Relaxed structures: LaCeNiO4

Biaxial strain was applied to LaCeNiO4 in the (001) plane. Positive strain is tensile. The atoms and the rest of the lattice relaxed, so that the only stress is the imposed one.

LaCeNiO4 (I4mm), -1.5% biaxial strain in the (001) plane, relaxed in PBE (VASP) (doubtful):
{"group": "I4mm", "cell": {"a": 3.691, "c": 13.277}, "sites": [["Ce", "2a", 0, 0, 0.6374], ["La", "2a", 0, 0, 0.3597], ["Ni", "2a", 0, 0, 0.0006], ["O", "2a", 0, 0, 0.1861], ["O", "2a", 0, 0, 0.8059], ["O", "4b", 0, 0.5, 0.0052]]}

LaCeNiO4 (I4mm), +1.5% biaxial strain in the (001) plane, relaxed in PBE (VASP) (doubtful):
{"group": "I4mm", "cell": {"a": 3.803, "c": 12.934}, "sites": [["Ce", "2a", 0, 0, 0.6361], ["La", "2a", 0, 0, 0.361], ["Ni", "2a", 0, 0, 0.0051], ["O", "2a", 0, 0, 0.1856], ["O", "2a", 0, 0, 0.8051], ["O", "4b", 0, 0.5, 0.0035]]}

LaCeNiO4 (I4mm), +3% biaxial strain in the (001) plane, spin-polarized, relaxed in PBE (VASP) (doubtful):
{"group": "I4mm", "cell": {"a": 3.859, "c": 12.755}, "sites": [["Ce", "2a", 0, 0, 0.6355], ["La", "2a", 0, 0, 0.3616], ["Ni", "2a", 0, 0, 0.0052], ["O", "2a", 0, 0, 0.1848], ["O", "2a", 0, 0, 0.8065], ["O", "4b", 0, 0.5, 0.0032]]}

LaCeNiO4 (I4mm), +3% biaxial strain in the (001) plane, other dimensions held, spin-polarized, relaxed in PBE (VASP) (doubtful):
{"group": "I4mm", "cell": {"a": 3.859, "c": 13.101}, "sites": [["Ce", "2a", 0, 0, 0.6359], ["La", "2a", 0, 0, 0.3607], ["Ni", "2a", 0, 0, 0.0054], ["O", "2a", 0, 0, 0.1872], ["O", "2a", 0, 0, 0.8036], ["O", "4b", 0, 0.5, 0.0036]]}
